Magnetic moments of InNi3F7 (Imma)

The starting structure is that of NaCu3F7 (C2/c), with Cu replaced by Ni, and Na replaced by In.

VASP relaxed the atoms and the lattice in PBE+U, with PBE PAW potentials (F, Ni_pv, In_d), a 520 eV cutoff, Gaussian smearing of 0.05 eV, U = 6.2 eV on Ni d and 4×4×4 k-points along the computed cell's own vectors. r2SCAN was run once at that geometry, with no U, from the same starting spins. The spins are collinear and spin–orbit coupling is left out, so no moment has an orbital part. An atom's moment is the part within a sphere round it, so the atoms' moments needn't add up to the cell's. In a test, such moments on V to Ni lay typically 0.2 to 0.4 μB from measured ordered moments. In a test, a search of spin orders like the one below ended with antiparallel spins for three in four known antiferromagnets, and with parallel ones for seven in eight ferromagnets.

Computing times, on virtual CPUs of a shared server
Method | k-points | Work | Runs | Total CPU time
PBE+U (VASP) | 4×4×4 | 1 cell of 22 atoms, relaxed | 6 | 11 h
r2SCAN (VASP) | 4×4×4 | 1 cell of 22 atoms, fixed geometry | 1 | 3.8 h
A total includes any relaxation, mostly from another method's geometry, and further runs for band edges, spin states, other properties or references, whose cells and meshes can differ.

A machine-learned potential finds that the relaxed structure, once disturbed, distorts and gains about 18 meV per atom or more. The PBE+U formation energy is against the pure elements, each relaxed by the same method but with no U on Ni. It includes the fitted corrections of Wang et al. (2021) that the Materials Project uses: −0.462 eV for each F and −2.541 eV for each Ni. In a test on known compounds, such values lay typically 0.05 eV per atom from measured enthalpies, and over 0.18 in one case of ten. It doesn't show whether the crystal is stable against other compounds.

The crystal is orthorhombic (Imma). Its 22-atom cell in extended XYZ format, in Å:
22
Lattice="6.5534 -3.7355 0.0956 6.5534 3.7355 0.0956 -3.7389 0 5.8234" pbc="T T T"
F 5.619 -3.017 1.551
F 3.749 3.017 4.463
F 3.813 -0.05 0.392
F 7.424 -0.05 2.711
F 5.555 0.05 5.622
F 1.944 0.05 3.304
F 7.782 2.291 1.056
F 3.456 2.291 2.046
F 1.43 2.291 5.202
F 6.069 2.291 3.724
F 7.938 -2.291 0.813
F 3.299 -2.291 2.29
F 5.912 -2.291 3.968
F 1.586 -2.291 4.958
Ni 1.407 -1.868 2.96
Ni 3.277 1.868 0.048
Ni -1.869 0 2.912
Ni 0 0 0
Ni 1.407 1.868 2.96
Ni 3.277 -1.868 0.048
In 6.553 0 0.096
In 4.684 0 3.007

Spin moments in μB, in the same order of atoms:
PBE+U: 0.00 0.00 0.00 0.00 0.00 0.00 −0.02 0.02 −0.02 0.02 −0.02 0.02 0.02 −0.02 1.84 1.84 1.84 −1.83 −1.85 −1.85 0.00 0.00
r2SCAN: 0.00 0.00 0.00 0.00 0.00 0.00 −0.03 0.04 −0.03 0.04 −0.03 0.04 0.04 −0.03 1.75 1.75 1.75 −1.75 −1.76 −1.76 0.00 0.00

Net spin moment of the 22-atom cell: PBE+U gives 0.00 μB, r2SCAN gives 0.00 μB
Formation energy: PBE+U gives −2.178 eV/atom
Volume: PBE+U gives 13.08 Å³ per atom

In PBE+U the state given has antiparallel spins that cancel, and a gap at the computed k-points. Its spins started with sizes of 3 μB on Ni. The crystal was first relaxed from a start with parallel spins, and two other patterns of signs were then tried at that geometry. The lower lay 9 meV per atom of Ni below the first state, so it was relaxed in its turn and is the one given. The first had parallel spins, with a net moment of 12.00 μB for this cell. So small a difference leaves the true order open. The relaxation kept the symmetry of the atoms and their starting spins. Any distortions of under 0.02 Å were then averaged out. The crystal started in the space group C2/c and ended in Imma. That change may belong to this one state at 0 K, and need not be seen in a sample.